Relaxed structures: BaCoSO

In BaCoSO, one Ba atom in 8 was replaced by Na, Sr or La. All runs used one cell of 32 atoms, in which the atoms and the lattice relaxed.

BaCoSO (P21/m), spin-polarized, relaxed in HSE06:
{"group": "P2_1/m", "cell": {"a": 3.992, "b": 6.099, "c": 6.705, "beta": 107.31}, "sites": [["Ba", "2e", 0.3865, 0.75, 0.773], ["Co", "2e", 0.0939, 0.75, 0.1879], ["O", "2a", 0, 0, 0], ["S", "2e", 0.3097, 0.25, 0.6193]]}

BaCoSO (P21/m), spin-polarized, relaxed in PBEsol:
{"group": "P2_1/m", "cell": {"a": 3.836, "b": 5.99, "c": 6.52, "beta": 107.09}, "sites": [["Ba", "2e", 0.3839, 0.75, 0.768], ["Co", "2e", 0.0936, 0.75, 0.1873], ["O", "2a", 0, 0, 0], ["S", "2e", 0.3153, 0.25, 0.6305]]}

BaCoSO (P21/m), spin-polarized, relaxed in r2SCAN:
{"group": "P2_1/m", "cell": {"a": 3.96, "b": 6.091, "c": 6.656, "beta": 107.29}, "sites": [["Ba", "2e", 0.3859, 0.75, 0.772], ["Co", "2e", 0.0938, 0.75, 0.1877], ["O", "2a", 0, 0, 0], ["S", "2e", 0.3127, 0.25, 0.6252]]}

BaCoSO (P21/m), spin-polarized, relaxed in r2SCANh:
{"group": "P2_1/m", "cell": {"a": 3.981, "b": 6.092, "c": 6.673, "beta": 107.34}, "sites": [["Ba", "2e", 0.3868, 0.75, 0.7737], ["Co", "2e", 0.0941, 0.75, 0.1883], ["O", "2a", 0, 0, 0], ["S", "2e", 0.3109, 0.25, 0.6216]]}

Na substituting for Ba in BaCoSO (P21/m), 1 in 8, spin-polarized, relaxed in HSE06:
32
Lattice="-5.947 -6.4159 0 -1.9962 6.4287 6.0856 -1.9962 6.4287 -6.0856" pbc="T T T"
Ba -5.995 1.473 -4.579
S -3.998 4.008 -4.576
Co -1.999 5.251 -4.538
O -3.905 0.148 -3.076
O -2.133 6.542 -3.113
Na -5.981 -1.976 -1.521
Co -4.014 1.034 -1.521
Co -7.883 1.18 -1.521
S -5.884 2.416 -1.521
S -2.065 2.364 -1.521
Ba -7.936 4.982 -1.521
Ba -3.908 5.005 -1.521
Co -5.962 7.648 -1.521
S -3.957 8.897 -1.521
O -3.905 0.148 0.033
O -9.908 6.409 -0.019
O -5.975 6.44 0.002
O -2.133 6.542 0.07
S -5.944 -2.369 1.403
Co -3.966 -1.162 1.514
Ba -5.995 1.473 1.536
S -3.998 4.008 1.534
Co -5.962 5.267 1.529
Co -1.999 5.251 1.495
Ba -3.967 7.955 1.492
Ba -1.971 1.526 1.551
S -7.941 4.06 1.639
O -3.978 0.012 3.041
O -7.912 -0.019 3.062
Co -7.959 1.198 4.564
S -5.965 2.443 4.564
Ba -3.935 4.909 4.564

Na substituting for Ba in BaCoSO (P21/m), 1 in 8, spin-polarized, relaxed in PBEsol (doubtful):
32
Lattice="-5.7093 -6.2394 0 -1.9048 6.241 5.9694 -1.9048 6.241 -5.9694" pbc="T T T"
Ba -5.715 1.432 -4.46
S -3.814 3.943 -4.475
Co -1.909 5.087 -4.452
O -5.709 6.234 -2.982
O -1.95 6.29 -3.013
Na -5.705 -1.609 -1.492
Co -7.57 1.129 -1.492
Co -3.834 1.131 -1.492
S -5.702 2.325 -1.492
S -1.907 2.29 -1.492
Ba -7.616 4.783 -1.492
Ba -3.749 4.8 -1.492
Co -5.714 7.401 -1.492
S -3.792 8.531 -1.492
O -3.757 0.045 0.025
O -5.709 6.234 -0.003
O -1.95 6.29 0.028
O -3.817 12.463 0
S -5.708 -2.259 1.401
Co -3.805 -1.144 1.469
Ba -5.715 1.432 1.475
Ba -1.901 1.472 1.488
S -3.814 3.943 1.49
Co -5.709 5.097 1.515
Co -1.909 5.087 1.467
Ba -3.806 7.713 1.497
S -7.613 3.982 1.584
O -1.913 6.222 2.985
O -5.662 6.286 2.959
Co -7.628 1.145 4.477
S -5.729 2.283 4.477
Ba -3.865 4.784 4.477

Na substituting for Ba in BaCoSO (P21/m), 1 in 8, spin-polarized, relaxed in r2SCAN:
32
Lattice="-5.8966 -6.3658 0 -1.9717 6.3714 6.0694 -1.9717 6.3714 -6.0694" pbc="T T T"
Ba -5.927 1.451 -4.555
S -3.951 3.997 -4.558
Co -1.975 5.196 -4.527
O -2.064 6.456 -3.088
Na -5.933 -1.862 -1.517
Co -3.975 1.056 -1.517
Co -7.806 1.164 -1.517
S -2.017 2.336 -1.517
S -5.853 2.378 -1.517
Ba -7.863 4.918 -1.517
Ba -3.87 4.948 -1.517
Co -5.902 7.576 -1.517
S -3.914 8.768 -1.517
O -3.87 0.11 0.039
O -5.907 6.374 -0.002
O -3.937 12.719 -0.008
O -2.064 6.456 0.054
S -5.889 -2.318 1.401
Co -3.927 -1.155 1.506
Ba -5.927 1.451 1.52
Ba -1.951 1.506 1.53
S -3.951 3.997 1.523
Co -5.899 5.217 1.528
Co -1.975 5.196 1.492
Ba -3.923 7.878 1.504
S -7.861 4.054 1.634
O -3.936 0.002 3.036
O -1.965 6.348 3.043
O -5.842 6.481 2.996
Co -7.887 1.184 4.552
S -5.916 2.381 4.552
Ba -3.941 4.876 4.552

Na substituting for Ba in BaCoSO (P21/m), 1 in 8, spin-polarized, relaxed in r2SCANh:
32
Lattice="-5.9292 -6.3824 0 -1.9842 6.3895 6.0768 -1.9842 6.3895 -6.0768" pbc="T T T"
Ba -5.967 1.45 -4.568
S -3.978 3.991 -4.567
Co -1.988 5.211 -4.533
O -3.892 0.129 -3.071
O -2.094 6.485 -3.098
Na -5.974 -1.91 -1.519
Co -3.999 1.035 -1.519
Co -7.847 1.169 -1.519
S -2.049 2.349 -1.519
S -5.867 2.394 -1.519
Ba -7.904 4.949 -1.519
Ba -3.892 4.978 -1.519
Co -5.937 7.605 -1.519
S -3.934 8.822 -1.519
O -3.892 0.129 0.032
O -9.883 6.372 -0.014
O -5.945 6.398 0.001
O -2.094 6.485 0.06
S -5.921 -2.345 1.402
Co -3.95 -1.163 1.512
Ba -5.967 1.45 1.53
Ba -1.961 1.506 1.541
S -3.978 3.991 1.528
Co -5.935 5.227 1.526
Co -1.988 5.211 1.495
Ba -3.945 7.895 1.497
S -7.906 4.044 1.636
O -3.961 0.009 3.037
O -7.898 -0.018 3.053
Co -7.932 1.194 4.558
S -5.949 2.416 4.558
Ba -3.935 4.888 4.558

Sr substituting for Ba in BaCoSO (P21/m), 1 in 8, spin-polarized, relaxed in HSE06:
32
Lattice="-5.9669 -6.3738 0 -1.9891 6.374 6.0696 -1.9891 6.374 -6.0696" pbc="T T T"
S -3.976 3.954 -4.55
Ba -5.967 1.442 -4.544
Co -1.975 5.167 -4.542
O -7.863 -0.041 -2.999
O -4.045 -0.034 -3
Sr -5.964 -1.429 -1.517
Co -7.913 1.198 -1.517
Co -4.001 1.209 -1.517
S -5.962 2.483 -1.517
S -1.99 2.452 -1.517
Ba -7.964 4.925 -1.517
Ba -3.953 4.945 -1.517
Co -5.987 7.587 -1.517
S -3.963 8.781 -1.517
O -7.863 -0.041 -0.036
O -4.045 -0.034 -0.035
O -0.006 0.008 0.009
O -5.982 6.388 0.011
S -5.97 -2.446 1.466
Co -3.993 -1.207 1.507
Ba -5.967 1.442 1.509
Ba -1.991 1.446 1.509
S -3.976 3.954 1.516
Co -5.982 5.167 1.528
Co -1.975 5.167 1.507
Ba -3.98 7.82 1.526
S -7.959 3.928 1.569
O -3.993 0.014 3.023
O -1.996 6.382 3.025
Co -7.958 1.214 4.552
S -5.988 2.473 4.552
Ba -3.998 4.929 4.552

Sr substituting for Ba in BaCoSO (P21/m), 1 in 8, spin-polarized, relaxed in PBEsol:
32
Lattice="-5.7383 -6.2071 0 -1.9138 6.2081 5.9592 -1.9138 6.2081 -5.9592" pbc="T T T"
O -1.917 6.213 -5.952
Ba -5.739 1.436 -4.466
S -3.825 3.913 -4.466
Co -1.907 5.036 -4.458
O -7.567 -0.043 -2.942
O -3.888 -0.038 -2.941
Sr -5.733 -1.407 -1.49
Co -7.618 1.167 -1.49
Co -3.836 1.181 -1.49
S -5.733 2.337 -1.49
S -1.909 2.328 -1.49
Ba -7.662 4.765 -1.49
Ba -3.814 4.792 -1.49
Co -5.765 7.39 -1.49
S -3.815 8.484 -1.49
O -7.567 -0.043 -0.037
O -3.888 -0.038 -0.039
O -5.754 6.219 0.009
S -5.741 -2.304 1.431
Co -3.833 -1.171 1.479
Ba -5.739 1.436 1.486
Ba -1.916 1.434 1.482
S -7.654 3.904 1.549
S -3.825 3.913 1.487
Co -5.747 5.037 1.501
Co -1.907 5.036 1.478
Ba -3.83 7.642 1.497
O -3.84 0.01 2.971
O -1.917 6.213 2.972
Co -7.655 1.18 4.469
S -5.763 2.344 4.469
Ba -3.835 4.771 4.469

Sr substituting for Ba in BaCoSO (P21/m), 1 in 8, spin-polarized, relaxed in r2SCAN:
32
Lattice="-5.9192 -6.3278 0 -1.9735 6.3283 6.0581 -1.9735 6.3283 -6.0581" pbc="T T T"
Ba -5.921 1.439 -4.538
S -3.945 3.96 -4.541
Co -1.962 5.13 -4.531
O -7.798 -0.044 -2.99
O -4.014 -0.038 -2.99
Sr -5.916 -1.42 -1.515
Co -7.85 1.189 -1.515
Co -3.966 1.201 -1.515
S -5.914 2.425 -1.515
S -1.972 2.401 -1.515
Ba -7.901 4.883 -1.515
Ba -3.927 4.907 -1.515
Co -5.942 7.535 -1.515
S -3.931 8.681 -1.515
O -7.798 -0.044 -0.039
O -4.014 -0.038 -0.039
O -0.007 0.005 0.009
O -5.934 6.345 0.013
S -5.922 -2.387 1.458
Co -3.959 -1.197 1.503
Ba -5.921 1.439 1.509
Ba -1.976 1.439 1.505
S -3.945 3.96 1.512
Co -5.933 5.131 1.526
Co -1.962 5.13 1.502
Ba -3.95 7.767 1.524
S -7.895 3.941 1.571
O -3.96 0.017 3.016
O -1.98 6.334 3.02
Co -7.896 1.205 4.544
S -5.944 2.422 4.544
Ba -3.961 4.888 4.544

Sr substituting for Ba in BaCoSO (P21/m), 1 in 8, spin-polarized, relaxed in r2SCANh:
32
Lattice="-5.9494 -6.345 0 -1.9831 6.345 6.0616 -1.9831 6.345 -6.0616" pbc="T T T"
Ba -5.949 1.432 -4.539
S -3.964 3.951 -4.545
Co -1.969 5.141 -4.535
O -7.839 -0.043 -2.994
O -4.036 -0.037 -2.993
Sr -5.945 -1.418 -1.515
Co -7.888 1.195 -1.515
Co -3.988 1.206 -1.515
S -1.984 2.427 -1.515
S -5.944 2.457 -1.515
Ba -7.942 4.907 -1.515
Ba -3.942 4.931 -1.515
Co -5.971 7.556 -1.515
S -3.951 8.724 -1.515
O -7.839 -0.043 -0.037
O -4.036 -0.037 -0.038
O -0.005 0.007 0.009
O -5.964 6.359 0.012
S -5.952 -2.418 1.461
Co -3.981 -1.205 1.504
Ba -5.949 1.432 1.508
Ba -1.986 1.431 1.507
S -3.964 3.951 1.514
Co -5.964 5.14 1.526
Co -1.969 5.141 1.504
Ba -3.969 7.776 1.524
S -7.935 3.927 1.57
O -3.981 0.014 3.019
O -1.989 6.352 3.022
Co -7.935 1.211 4.546
S -5.971 2.449 4.546
Ba -3.982 4.912 4.546

La substituting for Ba in BaCoSO (P21/m), 1 in 8, spin-polarized, relaxed in HSE06:
32
Lattice="-5.9827 -6.3552 0 -1.9869 6.3483 6.0527 -1.9869 6.3483 -6.0527" pbc="T T T"
Ba -5.947 1.454 -4.502
S -3.965 3.975 -4.538
Co -1.949 5.155 -4.527
O -4.236 -0.231 -2.929
O -7.706 -0.105 -2.932
La -5.869 -1.23 -1.513
Co -7.928 1.22 -1.513
Co -3.915 1.342 -1.513
S -5.989 2.484 -1.513
S -1.952 2.483 -1.513
Ba -7.989 4.879 -1.513
Ba -3.957 4.89 -1.513
Co -6.015 7.55 -1.513
S -3.981 8.71 -1.513
O -4.236 -0.231 -0.097
O -7.706 -0.105 -0.094
O -0.013 0.041 0.031
O -6.008 6.37 0.03
S -6.008 -2.501 1.482
Co -4.039 -1.254 1.526
Ba -2.021 1.442 1.47
Ba -5.947 1.454 1.475
S -7.995 3.847 1.545
S -3.965 3.975 1.512
Co -6.025 5.094 1.501
Co -1.949 5.155 1.5
Ba -4.007 7.791 1.556
O -4.021 0.022 2.996
O -1.999 6.39 2.995
Co -7.952 1.23 4.54
S -5.998 2.504 4.54
Ba -4.044 4.969 4.54

La substituting for Ba in BaCoSO (P21/m), 1 in 8, spin-polarized, relaxed in PBEsol (doubtful):
32
Lattice="-5.7641 -6.1371 0 -1.9245 6.1402 5.9401 -1.9245 6.1402 -5.9401" pbc="T T T"
Ba -5.762 1.42 -4.455
S -3.842 3.9 -4.451
Co -1.906 4.962 -4.453
O -7.468 -0.126 -2.868
O -4.027 -0.124 -2.862
La -5.748 -1.344 -1.485
Co -7.624 1.194 -1.485
Co -3.868 1.215 -1.485
S -5.752 2.345 -1.485
S -1.931 2.323 -1.485
Ba -7.707 4.739 -1.485
Ba -3.837 4.788 -1.485
Co -5.812 7.344 -1.485
S -3.821 8.361 -1.485
O -7.468 -0.126 -0.102
O -4.027 -0.124 -0.108
O -5.763 -6.107 0.015
O -5.802 6.165 0.019
S -5.773 -2.302 1.418
Co -3.863 -1.184 1.485
Ba -5.762 1.42 1.485
Ba -1.934 1.405 1.472
S -3.842 3.9 1.48
Co -5.787 4.956 1.485
Co -1.906 4.962 1.483
Ba -3.859 7.546 1.498
S -7.698 3.838 1.552
O -7.687 0.034 2.955
O -3.878 0.025 2.951
Co -7.695 1.219 4.455
S -5.799 2.367 4.455
Ba -3.84 4.744 4.455

La substituting for Ba in BaCoSO (P21/m), 1 in 8, spin-polarized, relaxed in r2SCAN:
32
Lattice="-5.9276 -6.3069 0 -1.9723 6.3036 6.0413 -1.9723 6.3036 -6.0413" pbc="T T T"
Ba -5.904 1.449 -4.511
S -3.935 3.972 -4.529
Co -1.941 5.111 -4.52
O -4.168 -0.194 -2.926
O -7.671 -0.104 -2.929
La -5.836 -1.25 -1.51
Co -7.862 1.22 -1.51
Co -3.906 1.313 -1.51
S -5.929 2.419 -1.51
S -1.946 2.427 -1.51
Ba -7.91 4.849 -1.51
Ba -3.93 4.883 -1.51
Co -5.967 7.51 -1.51
S -3.949 8.624 -1.51
O -4.168 -0.194 -0.095
O -7.671 -0.104 -0.091
O -5.93 -6.271 0.026
O -5.957 6.322 0.022
S -5.95 -2.434 1.457
Co -3.994 -1.236 1.512
Ba -5.904 1.449 1.49
Ba -2 1.421 1.48
S -3.935 3.972 1.508
Co -5.966 5.068 1.508
Co -1.941 5.111 1.5
Ba -3.972 7.724 1.541
S -7.922 3.869 1.564
O -7.902 0.033 2.995
O -3.985 0.018 2.999
Co -7.886 1.227 4.531
S -5.95 2.461 4.531
Ba -3.978 4.915 4.531

La substituting for Ba in BaCoSO (P21/m), 1 in 8, spin-polarized, relaxed in r2SCANh:
32
Lattice="-5.9599 -6.3251 0 -1.9818 6.3207 6.0445 -1.9818 6.3207 -6.0445" pbc="T T T"
Ba -5.928 1.445 -4.504
S -3.954 3.97 -4.533
Co -1.945 5.128 -4.521
O -4.212 -0.215 -2.93
O -7.702 -0.101 -2.931
La -5.859 -1.238 -1.511
Co -7.903 1.223 -1.511
Co -3.901 1.336 -1.511
S -5.964 2.451 -1.511
S -1.944 2.461 -1.511
Ba -7.956 4.868 -1.511
Ba -3.949 4.891 -1.511
Co -5.995 7.525 -1.511
S -3.97 8.665 -1.511
O -4.212 -0.215 -0.092
O -7.702 -0.101 -0.091
O -5.964 -6.288 0.026
O -5.987 6.339 0.024
S -5.985 -2.471 1.468
Co -4.022 -1.249 1.519
Ba -5.928 1.445 1.481
Ba -2.017 1.419 1.474
S -3.954 3.97 1.511
Co -6.003 5.072 1.503
Co -1.945 5.128 1.499
Ba -3.998 7.74 1.548
S -7.967 3.85 1.554
O -7.946 0.032 2.996
O -4.005 0.018 2.998
Co -7.923 1.231 4.533
S -5.976 2.484 4.533
Ba -4.017 4.954 4.533
